Relaxed structures from a DFT study of P on B's site in BN (F-43m)

They can include metastable forms and reference structures, such as a clean host or a free molecule. Learned potentials proposed many of the starting structures, and made any amorphous part.

A periodic cell (B63N64P, charge +2), relaxed in DD-RSH-CAM:
128
Lattice="-7.2194 0 7.2194 0 7.2194 7.2194 -7.2194 7.2194 0" pbc="T T T"
B -1.851 1.851 0.03
B -3.609 3.609 0.01
B -5.367 5.367 0.029
B -3.621 1.813 1.815
B -5.406 3.598 1.814
B -1.813 3.62 1.815
B -3.599 5.405 1.815
B -1.85 0.028 1.851
B -0.029 1.85 1.852
B -7.19 5.367 1.852
B -5.369 7.191 1.851
N -2.709 2.709 2.709
N -4.51 4.509 2.709
N -6.312 6.312 2.711
N -8.126 8.125 2.712
B -3.61 0.007 3.61
B -5.406 1.813 3.6
B -1.813 1.813 3.622
B -7.211 3.609 3.611
B -3.61 3.609 3.612
B -0.008 3.61 3.61
B -9.023 5.416 3.618
B -5.406 5.405 3.622
B -1.813 5.406 3.601
B -7.219 7.219 3.626
B -3.609 7.211 3.611
B -5.416 9.022 3.618
N -4.51 2.708 4.51
N -6.315 4.512 4.512
N -2.709 4.509 4.51
N -8.121 6.317 4.511
N -4.513 6.315 4.511
N -9.927 8.123 4.511
N -6.317 8.121 4.511
N -8.123 9.926 4.512
B -5.369 0.026 5.369
B -3.599 1.812 5.408
B -7.192 1.851 5.369
B -9.023 3.618 5.417
B -5.406 3.62 5.408
B -1.812 3.599 5.407
B -10.82 5.415 5.417
B -7.217 5.417 5.418
B -3.62 5.406 5.407
B -0.027 5.368 5.369
B -9.021 7.221 5.418
B -5.417 7.217 5.418
B -1.851 7.191 5.37
B -7.222 9.02 5.419
B -3.618 9.022 5.417
B -5.415 10.82 5.416
N -6.313 2.711 6.312
N -8.121 4.512 6.316
N -4.512 4.512 6.314
N -9.926 6.318 6.317
N -6.317 6.316 6.316
N -2.712 6.312 6.312
N -11.727 8.125 6.312
N -8.122 8.121 6.317
N -4.513 8.121 6.317
N -9.926 9.926 6.314
N -6.317 9.925 6.316
N -8.125 11.726 6.312
B -5.369 1.849 7.193
B -7.22 3.624 7.22
B -3.61 3.609 7.213
B -9.021 5.417 7.222
B -5.417 5.417 7.218
B -1.849 5.369 7.193
B -10.815 7.219 7.22
B -7.219 7.219 7.22
B -3.624 7.219 7.22
P -0.001 7.219 7.218
B -9.022 9.021 7.218
B -5.418 9.021 7.223
B -7.219 10.813 7.22
N -8.126 2.712 8.125
N -9.926 4.512 8.123
N -6.318 4.512 8.12
N -11.727 6.312 8.125
N -8.122 6.317 8.12
N -4.512 6.317 8.12
N -9.926 8.12 8.12
N -6.316 8.121 8.121
N -2.713 8.126 8.125
N -11.727 9.93 8.118
N -8.121 9.925 8.12
N -4.512 9.926 8.123
N -9.931 11.727 8.118
N -6.312 11.726 8.124
N -13.502 8.156 8.156
N -8.155 13.5 8.157
B -5.416 3.618 9.023
B -7.222 5.417 9.022
B -3.618 5.416 9.024
B -9.021 7.216 9.023
B -5.417 7.221 9.023
B -10.821 9.022 9.023
B -7.217 9.021 9.022
B -9.023 10.82 9.023
N -8.124 4.513 9.925
N -9.926 6.314 9.925
N -6.318 6.317 9.925
N -11.726 8.118 9.93
N -8.121 8.121 9.925
N -4.512 8.124 9.925
N -13.539 9.93 9.93
N -9.926 9.925 9.924
N -6.314 9.925 9.925
N -11.732 11.731 9.925
N -8.12 11.726 9.93
N -9.931 13.539 9.929
B -5.416 5.415 10.821
B -7.219 7.219 10.815
B -9.023 9.022 10.821
B -10.829 10.828 10.829
N -8.125 6.313 11.726
N -9.93 8.119 11.726
N -6.313 8.125 11.726
N -11.732 9.925 11.73
N -8.12 9.931 11.726
N -13.538 11.726 11.725
N -9.926 11.732 11.731
N -11.727 13.537 11.726
N -8.157 8.158 13.499
N -9.931 9.93 13.537
N -11.727 11.726 13.537
N -13.501 13.5 13.501

A periodic cell (B63N64P, charge +1, net moment 1 μB), relaxed in DD-RSH-CAM:
128
Lattice="-7.2194 0 7.2194 0 7.2194 7.2194 -7.2194 7.2194 0" pbc="T T T"
B -1.827 1.83 0.011
B -3.612 3.614 0.005
B -5.399 5.402 0.026
P -0.114 0.116 0.119
B -1.827 0.009 1.831
B -3.612 1.804 1.807
B -0.007 1.829 1.83
B -5.404 3.599 1.81
B -3.596 5.406 1.811
N -2.701 2.703 2.703
N -4.505 4.507 2.707
N -6.31 6.313 2.706
N -8.114 8.116 2.713
B -5.404 1.808 3.602
B -7.215 3.61 3.611
B -3.603 3.606 3.608
B -9.025 5.415 3.621
B -5.405 5.407 3.616
B -1.806 5.405 3.601
B -10.832 7.222 3.617
B -7.215 7.217 3.621
B -3.608 7.217 3.611
B -9.022 9.024 3.616
B -5.413 9.027 3.621
B -7.22 10.834 3.616
N -4.505 2.707 4.508
N -6.311 4.511 4.51
N -2.705 4.508 4.508
N -8.118 6.315 4.512
N -4.509 6.314 4.511
N -9.922 8.121 4.511
N -6.313 8.12 4.513
N -8.118 9.924 4.511
B -5.398 0.024 5.404
B -9.025 3.619 5.416
B -5.405 3.614 5.409
B -10.828 5.42 5.421
B -7.215 5.415 5.416
B -3.612 5.407 5.41
B -0.022 5.401 5.403
B -9.019 7.219 5.417
B -5.413 7.217 5.417
B -10.816 9.027 5.407
B -7.217 9.021 5.417
B -3.617 9.028 5.416
B -9.025 10.818 5.408
B -5.417 10.831 5.421
N -6.31 2.706 6.312
N -8.118 4.513 6.315
N -4.509 4.511 6.314
N -9.922 6.318 6.317
N -6.314 6.316 6.316
N -2.704 6.312 6.312
N -11.717 8.127 6.313
N -8.118 8.12 6.316
N -4.511 8.12 6.315
N -9.923 9.925 6.314
N -6.315 9.925 6.318
N -8.125 11.72 6.313
B -7.215 3.619 7.219
B -9.019 5.415 7.221
B -5.412 5.415 7.219
B -10.815 7.219 7.221
B -7.216 7.218 7.22
B -3.618 7.217 7.219
B -9.019 9.022 7.219
B -5.413 9.021 7.221
B -12.571 9.061 7.207
B -10.827 10.829 7.219
B -7.217 10.817 7.221
B -9.059 12.573 7.207
N -8.114 2.714 8.116
N -9.922 4.511 8.121
N -6.313 4.513 8.12
N -11.718 6.312 8.128
N -8.118 6.316 8.12
N -4.511 6.315 8.12
N -9.922 8.122 8.122
N -6.314 8.121 8.121
N -2.712 8.116 8.116
N -11.716 9.939 8.122
N -8.12 9.925 8.122
N -4.508 9.925 8.121
N -9.937 11.718 8.122
N -6.31 11.721 8.127
N -13.415 8.177 8.175
N -8.176 13.417 8.175
B -9.022 3.614 9.026
B -5.412 3.619 9.029
B -7.217 5.415 9.023
B -3.617 5.414 9.029
B -9.019 7.217 9.024
B -5.413 7.219 9.023
B -10.818 9.026 9.028
B -7.215 9.022 9.024
B -9.024 10.82 9.028
B -12.572 7.205 9.062
B -7.202 12.575 9.063
N -8.119 4.511 9.924
N -9.923 6.314 9.925
N -6.315 6.318 9.925
N -11.717 8.122 9.939
N -8.12 8.122 9.925
N -4.508 8.121 9.925
N -13.532 9.938 9.938
N -9.926 9.928 9.928
N -6.312 9.925 9.925
N -11.733 11.735 9.932
N -8.12 11.719 9.939
N -9.936 13.535 9.938
B -5.417 5.419 10.832
B -7.217 7.219 10.819
B -9.024 9.026 10.822
B -10.83 10.832 10.834
N -8.125 6.313 11.721
N -9.938 8.122 11.718
N -6.311 8.127 11.721
N -11.733 9.932 11.735
N -8.12 9.939 11.719
N -13.539 11.74 11.74
N -9.93 11.735 11.735
N -11.738 13.542 11.74
B -9.059 7.205 12.576
B -7.203 9.061 12.577
N -8.175 8.176 13.42
N -9.936 9.938 13.535
N -11.738 11.74 13.542
N -13.546 13.549 13.549

A periodic cell (B63N64P), relaxed in DD-RSH-CAM:
128
Lattice="-7.2194 0 7.2194 0 7.2194 7.2194 -7.2194 7.2194 0" pbc="T T T"
B -3.621 3.634 0.017
B -5.41 5.431 0.037
P -0.135 0.208 0.213
B -0.264 1.521 1.526
B -3.618 1.816 1.82
B -5.409 3.617 1.825
B -7.211 5.38 1.852
N -2.703 2.714 2.715
N -4.507 4.522 2.72
N -6.31 6.332 2.713
N -8.161 8.091 2.736
B -5.409 1.82 3.621
B -7.219 3.625 3.627
B -3.603 3.616 3.621
B -9.032 5.427 3.638
B -5.409 5.425 3.626
B -10.841 7.232 3.637
B -7.221 7.237 3.625
B -9.015 9.033 3.624
N -4.507 2.719 4.523
N -6.314 4.524 4.524
N -2.705 4.519 4.52
N -8.12 6.326 4.527
N -4.511 6.327 4.522
N -9.924 8.134 4.524
N -6.319 8.136 4.519
N -8.116 9.935 4.519
B -5.41 0.033 5.434
B -7.211 1.849 5.383
B -9.031 3.634 5.43
B -5.409 3.624 5.428
B -10.832 5.435 5.439
B -7.219 5.427 5.431
B -3.614 5.419 5.422
B -0.01 5.43 5.434
B -9.02 7.233 5.429
B -5.422 7.234 5.421
B -10.812 9.036 5.421
B -7.219 9.036 5.42
B -3.628 9.047 5.423
B -9.018 10.83 5.416
B -5.419 10.852 5.433
N -6.309 2.713 6.331
N -8.121 4.525 6.328
N -4.51 4.522 6.327
N -9.92 6.33 6.332
N -6.317 6.327 6.328
N -2.711 6.323 6.324
N -11.705 8.143 6.32
N -8.119 8.134 6.33
N -4.52 8.133 6.324
N -9.92 9.94 6.327
N -6.319 9.94 6.331
N -8.126 11.735 6.327
B -7.219 3.622 7.24
B -9.019 5.427 7.237
B -5.421 5.418 7.237
B -10.81 7.233 7.235
B -7.219 7.229 7.232
B -3.629 7.228 7.231
B -9.02 9.036 7.232
B -5.419 9.036 7.232
B -12.543 9.073 7.234
B -1.863 9.079 7.215
B -10.824 10.844 7.24
B -7.219 10.835 7.233
B -9.055 12.593 7.222
N -8.158 2.734 8.093
N -9.923 4.522 8.135
N -6.319 4.519 8.138
N -11.703 6.318 8.143
N -8.119 6.329 8.136
N -4.52 6.324 8.133
N -9.918 8.136 8.137
N -6.318 8.134 8.134
N -2.736 8.126 8.127
N -8.121 9.94 8.136
N -4.516 9.94 8.135
N -11.699 9.962 8.139
N -9.936 11.735 8.135
N -6.316 11.738 8.144
N -13.299 8.168 8.165
N -8.194 13.433 8.19
B -9.013 3.619 9.037
B -10.812 5.417 9.04
B -7.218 5.418 9.039
B -9.02 7.229 9.039
B -5.419 7.229 9.039
B -10.818 9.044 9.047
B -7.218 9.036 9.038
B -9.027 10.837 9.043
B -10.847 12.639 9.05
B -12.545 7.231 9.073
B -12.647 10.831 9.077
B -9.082 14.431 9.08
N -8.115 4.519 9.937
N -9.92 6.326 9.941
N -6.318 6.33 9.942
N -8.12 8.136 9.94
N -4.517 8.134 9.942
N -9.921 9.944 9.945
N -6.317 9.94 9.941
N -11.726 11.759 9.95
N -11.701 8.138 9.962
N -13.481 9.996 9.997
N -8.122 11.735 9.954
N -9.96 13.535 9.957
B -9.017 5.414 10.833
B -10.825 7.237 10.846
B -7.22 7.23 10.838
B -9.027 9.04 10.839
B -12.648 9.074 10.833
B -14.403 10.826 10.83
B -10.836 10.848 10.852
B -12.638 12.648 10.855
N -8.126 6.327 11.738
N -9.936 8.134 11.736
N -6.317 8.142 11.74
N -8.122 9.953 11.735
N -11.726 9.948 11.76
N -13.541 11.768 11.77
N -9.931 11.75 11.752
N -11.741 13.558 11.761
B -9.055 7.219 12.597
N -8.192 8.19 13.438
N -9.959 9.956 13.536
N -11.741 11.759 13.56
N -13.555 13.572 13.574

A periodic cell (B63N64P, charge +1, atomic moments summing to 0.5 μB), relaxed in r2SCAN:
128
Lattice="-7.2194 0 7.2194 0 7.2194 7.2194 -7.2194 7.2194 0" pbc="T T T"
B -3.61 3.613 0.004
B -3.616 1.815 1.814
B -0.023 1.821 1.82
B -5.407 3.608 1.814
B -1.808 3.621 1.814
B -3.601 5.413 1.814
B -5.402 7.199 1.819
B -7.206 5.379 1.867
B -9.064 7.237 1.869
N -2.707 2.714 2.711
N -4.508 4.515 2.712
N -6.313 6.314 2.717
N -8.127 8.129 2.717
B -3.611 0.006 3.611
B -5.408 1.815 3.605
B -1.809 1.816 3.621
B -7.218 3.613 3.611
B -3.607 3.615 3.615
B -0.005 3.607 3.606
B -9.027 5.415 3.62
B -5.408 5.414 3.621
B -7.22 7.222 3.622
B -3.616 7.218 3.606
B -5.42 9.022 3.608
N -4.509 2.714 4.513
N -6.315 4.516 4.514
N -2.705 4.519 4.515
N -8.122 6.319 4.514
N -4.511 6.319 4.513
N -9.925 8.127 4.514
N -6.317 8.123 4.513
N -8.122 9.93 4.514
B -3.601 1.816 5.413
B -7.206 1.868 5.376
B -9.028 3.622 5.412
B -5.408 3.621 5.414
B -1.807 3.608 5.415
B -10.82 5.415 5.413
B -7.218 5.419 5.418
B -3.616 5.417 5.417
B -0.011 5.394 5.393
B -12.572 7.238 5.376
B -9.023 7.224 5.418
B -5.416 7.221 5.418
B -1.829 7.212 5.392
B -7.22 9.026 5.418
B -3.62 9.025 5.411
B -5.418 10.822 5.411
N -6.314 2.718 6.312
N -8.123 4.516 6.316
N -4.512 4.516 6.317
N -9.925 6.32 6.316
N -6.317 6.32 6.317
N -2.714 6.324 6.322
N -11.722 8.128 6.311
N -8.121 8.125 6.318
N -4.513 8.126 6.317
N -9.925 9.93 6.317
N -6.316 9.928 6.318
N -8.119 11.727 6.321
P -0.117 7.103 7.103
B -5.402 1.82 7.199
B -9.064 1.867 7.235
B -7.22 3.624 7.22
B -3.616 3.607 7.218
B -12.576 5.379 7.235
B -9.023 5.419 7.222
B -5.416 5.42 7.22
B -1.827 5.395 7.212
B -10.819 7.222 7.221
B -7.219 7.222 7.222
B -3.62 7.223 7.222
B -9.023 9.026 7.22
B -5.416 9.025 7.222
B -7.219 10.823 7.222
N -8.127 2.718 8.124
N -9.925 4.516 8.124
N -6.318 4.515 8.121
N -11.723 6.314 8.125
N -8.122 6.32 8.122
N -4.513 6.321 8.123
N -13.551 8.111 8.11
N -9.926 8.123 8.121
N -6.317 8.125 8.122
N -2.707 8.129 8.127
N -11.74 9.921 8.116
N -8.12 9.928 8.122
N -4.512 9.93 8.124
N -9.938 11.724 8.12
N -6.312 11.734 8.127
N -8.176 13.487 8.245
B -5.42 3.61 9.021
B -7.22 5.42 9.024
B -3.62 5.413 9.024
B -9.023 7.221 9.025
B -5.416 7.224 9.024
B -10.833 9.022 9.02
B -7.218 9.026 9.025
B -9.029 10.822 9.023
N -8.122 4.516 9.927
N -9.926 6.319 9.927
N -6.316 6.321 9.925
N -11.74 8.118 9.918
N -8.121 8.126 9.925
N -4.512 8.127 9.927
N -13.543 9.922 9.919
N -9.932 9.925 9.921
N -6.315 9.93 9.927
N -11.735 11.729 9.922
N -8.124 11.72 9.939
N -9.942 13.537 9.94
B -9.025 5.417 10.825
B -5.416 5.413 10.82
B -7.219 7.224 10.82
B -9.03 9.025 10.82
B -10.834 10.826 10.826
N -8.117 6.324 11.724
N -9.938 8.123 11.719
N -6.312 8.129 11.73
N -11.737 9.925 11.727
N -8.125 9.943 11.717
N -13.538 11.724 11.719
N -9.93 11.733 11.728
N -11.718 13.536 11.717
N -8.175 8.245 13.48
N -9.941 9.942 13.533
N -11.72 11.72 13.533
N -13.415 13.486 13.479
